Relaxed structures: Cd6Hg12Zn3Te20I

A second I atom was put on Te sites at different distances from the first, in I-doped Cd2Hg4ZnTe7. All runs used one cell of 42 atoms, in which the atoms and the lattice relaxed.

Cd6Hg12Zn3Te20I (Cm), relaxed in r2SCAN:
{"group": "Cm", "cell": {"a": 8.03, "b": 13.906, "c": 26.392, "beta": 95.82}, "sites": [["Cd", "2a", 0.1634, 0, 0.5706], ["Cd", "2a", 0.4081, 0.5, 0.7144], ["Cd", "4b", 0.2038, 0.3199, 0.5706], ["Cd", "4b", 0.4031, 0.1684, 0.7144], ["Hg", "2a", 0.048, 0, 0.144], ["Hg", "2a", 0.1192, 0.5, 0.8581], ["Hg", "2a", 0.2629, 0.5, 0.2865], ["Hg", "2a", 0.3339, 0, 0.0016], ["Hg", "4b", 0.0481, 0.3333, 0.144], ["Hg", "4b", 0.1192, 0.1667, 0.8582], ["Hg", "4b", 0.2621, 0.167, 0.2865], ["Hg", "4b", 0.3337, 0.3334, 0.0016], ["I", "2a", 0.0108, 0.5, 0.5321], ["Te", "2a", 0.0851, 0, 0.2541], ["Te", "2a", 0.1551, 0.5, 0.9656], ["Te", "2a", 0.2277, 0, 0.6763], ["Te", "2a", 0.2994, 0.5, 0.3989], ["Te", "2a", 0.37, 0, 0.1101], ["Te", "2a", 0.4401, 0.5, 0.8209], ["Te", "4b", 0.0091, 0.1667, 0.527], ["Te", "4b", 0.0847, 0.3335, 0.2541], ["Te", "4b", 0.1551, 0.1667, 0.9657], ["Te", "4b", 0.2242, 0.3345, 0.6763], ["Te", "4b", 0.2999, 0.1665, 0.3989], ["Te", "4b", 0.37, 0.3333, 0.1101], ["Te", "4b", 0.4401, 0.1667, 0.8209], ["Zn", "2a", 0.4716, 0, 0.4145], ["Zn", "4b", 0.4744, 0.3333, 0.4228]]}

Cd6Hg12Zn3Te20I (Cm), relaxed in PBEsol:
{"group": "Cm", "cell": {"a": 7.915, "b": 13.769, "c": 26.211, "beta": 95.62}, "sites": [["Cd", "2a", 0.1638, 0, 0.5704], ["Cd", "2a", 0.4079, 0.5, 0.7137], ["Cd", "4b", 0.2016, 0.3211, 0.5702], ["Cd", "4b", 0.4021, 0.1686, 0.7137], ["Hg", "2a", 0.0477, 0, 0.1456], ["Hg", "2a", 0.1178, 0.5, 0.8572], ["Hg", "2a", 0.2624, 0.5, 0.2884], ["Hg", "2a", 0.333, 0, 0.0017], ["Hg", "4b", 0.048, 0.3333, 0.1457], ["Hg", "4b", 0.1177, 0.1667, 0.8574], ["Hg", "4b", 0.2624, 0.1667, 0.2885], ["Hg", "4b", 0.3329, 0.3335, 0.0016], ["I", "2a", 0.0105, 0.5, 0.5308], ["Te", "2a", 0.0857, 0, 0.2544], ["Te", "2a", 0.1553, 0.5, 0.9645], ["Te", "2a", 0.2289, 0, 0.6758], ["Te", "2a", 0.3011, 0.5, 0.3992], ["Te", "2a", 0.3706, 0, 0.1095], ["Te", "2a", 0.4404, 0.5, 0.8201], ["Te", "4b", 0.0092, 0.1667, 0.5266], ["Te", "4b", 0.0858, 0.3333, 0.2544], ["Te", "4b", 0.1555, 0.1667, 0.9647], ["Te", "4b", 0.2244, 0.3348, 0.6758], ["Te", "4b", 0.301, 0.1667, 0.3992], ["Te", "4b", 0.3706, 0.3333, 0.1094], ["Te", "4b", 0.44, 0.1667, 0.8201], ["Zn", "2a", 0.4729, 0, 0.4173], ["Zn", "4b", 0.4749, 0.3334, 0.4233]]}

Cd6Hg12Zn3Te19I2 (Cm), close pair, relaxed in r2SCAN:
{"group": "Cm", "cell": {"a": 8.04, "b": 14.124, "c": 26.414, "beta": 95.58}, "sites": [["Cd", "2a", 0.2571, 0.5, 0.284], ["Cd", "2a", 0.4998, 0, 0.4273], ["Cd", "4b", 0.2629, 0.1683, 0.2839], ["Cd", "4b", 0.4656, 0.3203, 0.427], ["Hg", "2a", 0.05, 0, 0.1428], ["Hg", "2a", 0.1193, 0.5, 0.8609], ["Hg", "2a", 0.3364, 0, 0.0015], ["Hg", "2a", 0.4111, 0.5, 0.7343], ["Hg", "4b", 0.0505, 0.3331, 0.142], ["Hg", "4b", 0.1254, 0.1686, 0.8605], ["Hg", "4b", 0.337, 0.3337, 0.0015], ["Hg", "4b", 0.4098, 0.168, 0.7151], ["I", "2a", 0.1522, 0, 0.4667], ["I", "2a", 0.3686, 0.5, 0.5969], ["Te", "2a", 0.011, 0, 0.0346], ["Te", "2a", 0.0744, 0.5, 0.7478], ["Te", "2a", 0.2242, 0.5, 0.1776], ["Te", "2a", 0.294, 0, 0.8914], ["Te", "2a", 0.4349, 0, 0.3218], ["Te", "4b", 0.0107, 0.3332, 0.034], ["Te", "4b", 0.0859, 0.1683, 0.7479], ["Te", "4b", 0.1554, 0.3339, 0.4694], ["Te", "4b", 0.2253, 0.1667, 0.1775], ["Te", "4b", 0.298, 0.3346, 0.8913], ["Te", "4b", 0.3628, 0.1674, 0.6013], ["Te", "4b", 0.4386, 0.3346, 0.3214], ["Zn", "2a", 0.2149, 0, 0.5767], ["Zn", "4b", 0.1729, 0.3177, 0.5701]]}

Cd6Hg12Zn3Te19I2 (Cm), close pair, relaxed in PBEsol:
{"group": "Cm", "cell": {"a": 7.973, "b": 13.926, "c": 26.126, "beta": 95.63}, "sites": [["Cd", "2a", 0.2574, 0.5, 0.2846], ["Cd", "2a", 0.4977, 0, 0.4276], ["Cd", "4b", 0.2631, 0.1684, 0.2845], ["Cd", "4b", 0.4669, 0.3213, 0.4276], ["Hg", "2a", 0.049, 0, 0.143], ["Hg", "2a", 0.1189, 0.5, 0.8597], ["Hg", "2a", 0.335, 0, 0.0009], ["Hg", "2a", 0.41, 0.5, 0.7304], ["Hg", "4b", 0.0492, 0.3332, 0.1423], ["Hg", "4b", 0.1235, 0.1683, 0.8596], ["Hg", "4b", 0.3358, 0.3336, 0.0012], ["Hg", "4b", 0.4077, 0.1675, 0.7141], ["I", "2a", 0.1537, 0, 0.4675], ["I", "2a", 0.363, 0.5, 0.5974], ["Te", "2a", 0.0112, 0, 0.0348], ["Te", "2a", 0.0754, 0.5, 0.7477], ["Te", "2a", 0.2246, 0.5, 0.1779], ["Te", "2a", 0.2945, 0, 0.8912], ["Te", "2a", 0.4355, 0, 0.3218], ["Te", "4b", 0.011, 0.3333, 0.0342], ["Te", "4b", 0.0858, 0.1687, 0.7478], ["Te", "4b", 0.1566, 0.3339, 0.4697], ["Te", "4b", 0.2255, 0.1668, 0.1779], ["Te", "4b", 0.2981, 0.3344, 0.8913], ["Te", "4b", 0.3656, 0.168, 0.6019], ["Te", "4b", 0.4398, 0.3347, 0.3217], ["Zn", "2a", 0.2141, 0, 0.5766], ["Zn", "4b", 0.1763, 0.3203, 0.5707]]}

Cd6Hg12Zn3Te19I2 (P1), far pair, relaxed in r2SCAN:
42
Lattice="-0.0333 -8.0372 -0.0127 -7.0035 -4.0475 -0.0266 2.2461 -1.3722 -26.4708" pbc="T T T"
Hg -2.398 -9.396 -26.443
Hg -4.729 -5.425 -26.429
Hg -0.094 -5.366 -26.404
Te -4.758 -8.102 -25.547
Te -0.092 -8.061 -25.539
Te -2.429 -4.048 -25.538
Hg -4.731 -8.083 -22.71
Hg -0.071 -8.056 -22.704
Hg -2.385 -4.05 -22.702
Te -4.762 -10.767 -21.748
Te -2.416 -6.736 -21.744
Te -0.071 -2.707 -21.732
Cd -4.757 -10.795 -18.953
Cd -2.385 -6.722 -18.948
Cd -0.09 -2.695 -18.936
Te -2.453 -9.411 -17.954
Te -4.748 -5.435 -17.952
Te -0.074 -5.383 -17.933
Cd -2.22 -9.531 -15.184
Cd -0.255 -5.5 -15.161
Cd -4.725 -5.198 -15.18
I -4.755 -8.099 -14.131
Te -0.093 -8.079 -14.017
Te -2.409 -4.067 -14.017
Zn -0.097 -8.087 -11.314
Zn -2.419 -4.06 -11.315
Zn -4.74 -8.085 -11.144
Te -4.783 -10.771 -10.675
Te -2.421 -6.744 -10.653
Te -0.083 -2.73 -10.651
Hg -4.49 -10.92 -7.826
Hg -2.502 -6.796 -7.775
Hg -0.056 -2.422 -7.796
I -0.025 -5.37 -6.755
Te -2.433 -9.396 -6.688
Te -4.716 -5.433 -6.682
Hg -2.352 -9.37 -3.778
Hg -4.659 -5.353 -3.769
Hg -0.016 -5.346 -3.305
Te -4.662 -8.027 -2.864
Te -0.039 -8.075 -2.848
Te -2.386 -3.995 -2.839

Cd6Hg12Zn3Te19I2 (P1), far pair, relaxed in PBEsol:
42
Lattice="-0.0315 -7.9521 -0.0148 -6.936 -4.0034 -0.0276 2.2244 -1.3653 -26.1553" pbc="T T T"
Hg -2.388 -9.311 -26.139
Hg -4.689 -5.367 -26.132
Hg -0.088 -5.325 -26.111
Te -4.716 -8.022 -25.249
Te -0.096 -7.99 -25.241
Te -2.404 -4.02 -25.24
Hg -4.692 -8.004 -22.437
Hg -0.077 -7.98 -22.432
Hg -2.369 -4.015 -22.43
Te -4.72 -10.663 -21.493
Te -2.397 -6.675 -21.484
Te -0.076 -2.688 -21.472
Cd -4.71 -10.685 -18.719
Cd -2.36 -6.654 -18.71
Cd -0.09 -2.669 -18.698
Te -2.431 -9.315 -17.74
Te -4.702 -5.385 -17.737
Te -0.069 -5.33 -17.72
Cd -2.209 -9.421 -14.99
Cd -0.233 -5.432 -14.966
Cd -4.676 -5.157 -14.986
I -4.703 -8.014 -13.945
Te -0.087 -7.995 -13.841
Te -2.382 -4.025 -13.84
Zn -0.085 -7.998 -11.168
Zn -2.387 -4.01 -11.167
Zn -4.683 -7.994 -11.046
Te -4.73 -10.655 -10.539
Te -2.384 -6.668 -10.517
Te -0.075 -2.7 -10.513
Hg -4.478 -10.764 -7.722
Hg -2.48 -6.727 -7.684
Hg -0.036 -2.438 -7.692
I -0.033 -5.318 -6.656
Te -2.39 -9.302 -6.607
Te -4.662 -5.362 -6.601
Hg -2.333 -9.273 -3.737
Hg -4.62 -5.303 -3.729
Hg -0.017 -5.292 -3.392
Te -4.624 -7.951 -2.842
Te -0.038 -7.988 -2.828
Te -2.36 -3.962 -2.821
